Relaxed structures: SnPt2S4Se2

In SnPt2S4Se2, one Sn atom in 4 was replaced by Ge or Sb. All runs used one cell of 36 atoms, in which the atoms and the lattice relaxed.

SnPt2S4Se2 (P3m1), relaxed in r2SCAN+D3(BJ):
{"group": "P3m1", "cell": {"a": 3.637, "c": 16.436}, "sites": [["Pt", "1a", 0, 0, 0.0111], ["Pt", "1a", 0, 0, 0.3268], ["S", "1b", "1/3", "2/3", 0.0826], ["S", "1b", "1/3", "2/3", 0.4001], ["S", "1c", "2/3", "1/3", 0.5718], ["S", "1c", "2/3", "1/3", 0.939], ["Se", "1b", "1/3", "2/3", 0.7607], ["Se", "1c", "2/3", "1/3", 0.2465], ["Sn", "1a", 0, 0, 0.6614]]}

Ge substituting for Sn in SnPt2S4Se2 (P3m1), 1 in 4, relaxed in r2SCAN+D3(BJ):
{"group": "P3m1", "cell": {"a": 7.239, "c": 16.446}, "sites": [["Ge", "1a", 0, 0, 0.6635], ["Pt", "1a", 0, 0, 0.0098], ["Pt", "1a", 0, 0, 0.3282], ["Pt", "3d", 0, 0.5, 0.0097], ["Pt", "3d", 0.5, 0.0001, 0.3283], ["S", "1b", "1/3", "2/3", 0.0817], ["S", "1b", "1/3", "2/3", 0.4026], ["S", "1c", "2/3", "1/3", 0.5711], ["S", "1c", "2/3", "1/3", 0.9368], ["S", "3d", 0.1583, 0.3165, 0.5749], ["S", "3d", 0.1667, 0.3334, 0.9372], ["S", "3d", 0.3333, 0.1666, 0.4019], ["S", "3d", 0.3334, 0.1667, 0.0817], ["Se", "1b", "1/3", "2/3", 0.7598], ["Se", "1c", "2/3", "1/3", 0.2475], ["Se", "3d", 0.1668, 0.3335, 0.2473], ["Se", "3d", 0.322, 0.161, 0.7579], ["Sn", "3d", 0.5001, 0.0002, 0.6607]]}

Ge substituting for Sn in SnPt2S4Se2 (P3m1), 1 in 4, relaxed in rVV10:
{"group": "P3m1", "cell": {"a": 7.412, "c": 16.071}, "sites": [["Ge", "1a", 0, 0, 0.6629], ["Pt", "1a", 0, 0, 0.01], ["Pt", "1a", 0, 0, 0.3288], ["Pt", "3d", 0, 0.5, 0.0098], ["Pt", "3d", 0.5001, 0.0001, 0.3291], ["S", "1b", "1/3", "2/3", 0.0845], ["S", "1b", "1/3", "2/3", 0.4061], ["S", "1c", "2/3", "1/3", 0.5664], ["S", "1c", "2/3", "1/3", 0.9341], ["S", "3d", 0.1593, 0.3187, 0.5699], ["S", "3d", 0.1667, 0.3333, 0.9348], ["S", "3d", 0.3332, 0.1666, 0.4051], ["S", "3d", 0.3335, 0.1668, 0.0845], ["Se", "1b", "1/3", "2/3", 0.7636], ["Se", "1c", "2/3", "1/3", 0.2451], ["Se", "3d", 0.1668, 0.3336, 0.2449], ["Se", "3d", 0.3237, 0.1619, 0.7619], ["Sn", "3d", 0, 0.5, 0.6596]]}

Sb substituting for Sn in SnPt2S4Se2 (P3m1), 1 in 4, relaxed in r2SCAN+D3(BJ):
{"group": "P3m1", "cell": {"a": 7.281, "c": 16.477}, "sites": [["Pt", "1a", 0, 0, 0.0119], ["Pt", "1a", 0, 0, 0.326], ["Pt", "3d", 0, 0.5, 0.012], ["Pt", "3d", 0.5, 0.0001, 0.3258], ["S", "1b", "1/3", "2/3", 0.0832], ["S", "1b", "1/3", "2/3", 0.3987], ["S", "1c", "2/3", "1/3", 0.5723], ["S", "1c", "2/3", "1/3", 0.9402], ["S", "3d", 0.1667, 0.3334, 0.94], ["S", "3d", 0.1701, 0.3402, 0.5707], ["S", "3d", 0.3333, 0.1667, 0.0831], ["S", "3d", 0.3335, 0.1667, 0.399], ["Sb", "1a", 0, 0, 0.6634], ["Se", "1b", "1/3", "2/3", 0.76], ["Se", "1c", "2/3", "1/3", 0.2458], ["Se", "3d", 0.1666, 0.3333, 0.2459], ["Se", "3d", 0.3405, 0.1703, 0.7621], ["Sn", "3d", 0.0008, 0.5004, 0.6609]]}

Sb substituting for Sn in SnPt2S4Se2 (P3m1), 1 in 4, relaxed in rVV10:
{"group": "P3m1", "cell": {"a": 7.45, "c": 16.162}, "sites": [["Pt", "1a", 0, 0, 0.0115], ["Pt", "1a", 0, 0, 0.3271], ["Pt", "3d", 0.0001, 0.5, 0.0117], ["Pt", "3d", 0.5001, 0.0001, 0.3269], ["S", "1b", "1/3", "2/3", 0.0853], ["S", "1b", "1/3", "2/3", 0.4022], ["S", "1c", "2/3", "1/3", 0.5675], ["S", "1c", "2/3", "1/3", 0.9376], ["S", "3d", 0.1667, 0.3335, 0.9373], ["S", "3d", 0.1698, 0.3396, 0.5661], ["S", "3d", 0.3333, 0.1666, 0.0852], ["S", "3d", 0.3335, 0.1668, 0.4024], ["Sb", "1a", 0, 0, 0.6636], ["Se", "1b", "1/3", "2/3", 0.7634], ["Se", "1c", "2/3", "1/3", 0.2439], ["Se", "3d", 0.1666, 0.3332, 0.2441], ["Se", "3d", 0.3416, 0.1708, 0.7659], ["Sn", "3d", 0.001, 0.5005, 0.6596]]}
